Relaxed structures: YNiGe2

Biaxial strain was applied to YNiGe2 in the (010) plane. Positive strain is tensile. The atoms and the rest of the lattice relaxed, so that the only stress is the imposed one.

YNiGe2 (Cmcm), relaxed in r2SCAN (VASP):
{"group": "Cmcm", "cell": {"a": 4.102, "b": 16.693, "c": 4.106}, "sites": [["Ge", "4c", 0, 0.2505, 0.25], ["Ge", "4c", 0, 0.4577, 0.75], ["Ni", "4c", 0, 0.321, 0.75], ["Y", "4c", 0, 0.1078, 0.75]]}

YNiGe2 (Cmcm), relaxed in PBEsol (GPAW):
{"group": "Cmcm", "cell": {"a": 4.056, "b": 16.545, "c": 4.117}, "sites": [["Ge", "4c", 0, 0.251, 0.25], ["Ge", "4c", 0, 0.4582, 0.75], ["Ni", "4c", 0, 0.3212, 0.75], ["Y", "4c", 0, 0.1077, 0.75]]}

YNiGe2 (Cmcm), +1% biaxial strain in the (010) plane, relaxed in r2SCAN (VASP):
{"group": "Cmcm", "cell": {"a": 4.143, "b": 16.509, "c": 4.147}, "sites": [["Ge", "4c", 0, 0.2506, 0.25], ["Ge", "4c", 0, 0.4579, 0.75], ["Ni", "4c", 0, 0.3198, 0.75], ["Y", "4c", 0, 0.1082, 0.75]]}

YNiGe2 (Cmcm), +1% biaxial strain in the (010) plane, relaxed in PBEsol (GPAW):
{"group": "Cmcm", "cell": {"a": 4.097, "b": 16.361, "c": 4.158}, "sites": [["Ge", "4c", 0, 0.2511, 0.25], ["Ge", "4c", 0, 0.4585, 0.75], ["Ni", "4c", 0, 0.32, 0.75], ["Y", "4c", 0, 0.1081, 0.75]]}

YNiGe2 (Cmcm), +2% biaxial strain in the (010) plane, relaxed in r2SCAN (VASP):
{"group": "Cmcm", "cell": {"a": 4.184, "b": 16.329, "c": 4.188}, "sites": [["Ge", "4c", 0, 0.2507, 0.25], ["Ge", "4c", 0, 0.4583, 0.75], ["Ni", "4c", 0, 0.3187, 0.75], ["Y", "4c", 0, 0.1084, 0.75]]}

YNiGe2 (Cmcm), +2% biaxial strain in the (010) plane, relaxed in PBEsol (GPAW):
{"group": "Cmcm", "cell": {"a": 4.138, "b": 16.187, "c": 4.199}, "sites": [["Ge", "4c", 0, 0.2512, 0.25], ["Ge", "4c", 0, 0.4586, 0.75], ["Ni", "4c", 0, 0.3188, 0.75], ["Y", "4c", 0, 0.1084, 0.75]]}

YNiGe2 (Cmcm), +3% biaxial strain in the (010) plane, relaxed in r2SCAN (VASP):
{"group": "Cmcm", "cell": {"a": 4.225, "b": 16.167, "c": 4.229}, "sites": [["Ge", "4c", 0, 0.2509, 0.25], ["Ge", "4c", 0, 0.4584, 0.75], ["Ni", "4c", 0, 0.3176, 0.75], ["Y", "4c", 0, 0.1087, 0.75]]}

YNiGe2 (Cmcm), +3% biaxial strain in the (010) plane, relaxed in PBEsol (GPAW):
{"group": "Cmcm", "cell": {"a": 4.178, "b": 16.031, "c": 4.24}, "sites": [["Ge", "4c", 0, 0.2513, 0.25], ["Ge", "4c", 0, 0.4587, 0.75], ["Ni", "4c", 0, 0.3176, 0.75], ["Y", "4c", 0, 0.1086, 0.75]]}

YNiGe2 (Cmcm), +3% biaxial strain in the (010) plane, other dimensions held, relaxed in r2SCAN (VASP):
{"group": "Cmcm", "cell": {"a": 4.225, "b": 16.69, "c": 4.229}, "sites": [["Ge", "4c", 0, 0.2507, 0.25], ["Ge", "4c", 0, 0.4577, 0.75], ["Ni", "4c", 0, 0.319, 0.75], ["Y", "4c", 0, 0.1094, 0.75]]}

YNiGe2 (Cmcm), +3% biaxial strain in the (010) plane, other dimensions held, relaxed in PBEsol (GPAW):
{"group": "Cmcm", "cell": {"a": 4.178, "b": 16.546, "c": 4.24}, "sites": [["Ge", "4c", 0, 0.2512, 0.25], ["Ge", "4c", 0, 0.4581, 0.75], ["Ni", "4c", 0, 0.3191, 0.75], ["Y", "4c", 0, 0.1093, 0.75]]}
